Relaxed structures: MgS

Films of MgS with (001) faces were cut to different thicknesses. Each has the bulk's composition, and bare surfaces. The in-plane lattice was held at the bulk's, and all atoms relaxed.

The (001) surface of MgS (Fm-3m), 5.2 Å film, relaxed in PBEsol (VASP):
4
Lattice="3.6617 0 0 0 3.6617 0 0 0 15.5892" pbc="T T F"
S 0 0 6.384
Mg 1.831 1.831 6.689
Mg 0 0 8.9
S 1.831 1.831 9.205
